Relaxed structures: TiVSi4

A uniaxial stress strained TiVSi4 along [001]. Positive strain is tensile. Indices refer to the conventional cell of the ordered crystal (Amm2). The atoms and the rest of the lattice relaxed, so that the only stress is the imposed one.

TiVSi4 (Amm2), -3% uniaxial strain along [001], relaxed in PBE (GPAW):
{"group": "Amm2", "cell": {"a": 3.597, "b": 3.514, "c": 12.865}, "sites": [["Si", "2a", 0, 0, 0.252], ["Si", "2a", 0, 0, 0.5596], ["Si", "2b", 0.5, 0, 0.4355], ["Si", "2b", 0.5, 0, 0.7536], ["Ti", "2b", 0.5, 0, 0.1019], ["V", "2a", 0, 0, 0.8973]]}

TiVSi4 (Amm2), -1.5% uniaxial strain along [001], relaxed in PBE (GPAW):
{"group": "Amm2", "cell": {"a": 3.585, "b": 3.503, "c": 13.064}, "sites": [["Si", "2a", 0, 0, 0.2518], ["Si", "2a", 0, 0, 0.5589], ["Si", "2b", 0.5, 0, 0.4364], ["Si", "2b", 0.5, 0, 0.7535], ["Ti", "2b", 0.5, 0, 0.103], ["V", "2a", 0, 0, 0.8964]]}

TiVSi4 (Amm2), +1.5% uniaxial strain along [001], relaxed in PBE (GPAW):
{"group": "Amm2", "cell": {"a": 3.563, "b": 3.481, "c": 13.462}, "sites": [["Si", "2a", 0, 0, 0.4426], ["Si", "2a", 0, 0, 0.7484], ["Si", "2b", 0.5, 0, 0.2465], ["Si", "2b", 0.5, 0, 0.5622], ["Ti", "2b", 0.5, 0, 0.8949], ["V", "2a", 0, 0, 0.1054]]}

TiVSi4 (Amm2), +3% uniaxial strain along [001], relaxed in PBE (GPAW):
{"group": "Amm2", "cell": {"a": 3.555, "b": 3.471, "c": 13.661}, "sites": [["Si", "2a", 0, 0, 0.2516], ["Si", "2a", 0, 0, 0.5566], ["Si", "2b", 0.5, 0, 0.4383], ["Si", "2b", 0.5, 0, 0.7536], ["Ti", "2b", 0.5, 0, 0.1062], ["V", "2a", 0, 0, 0.8938]]}

TiVSi4 (Amm2), +3% uniaxial strain along [001], other dimensions held, relaxed in PBE (GPAW):
{"group": "Amm2", "cell": {"a": 3.573, "b": 3.492, "c": 13.661}, "sites": [["Si", "2a", 0, 0, 0.2517], ["Si", "2a", 0, 0, 0.5566], ["Si", "2b", 0.5, 0, 0.4382], ["Si", "2b", 0.5, 0, 0.7535], ["Ti", "2b", 0.5, 0, 0.1061], ["V", "2a", 0, 0, 0.8938]]}
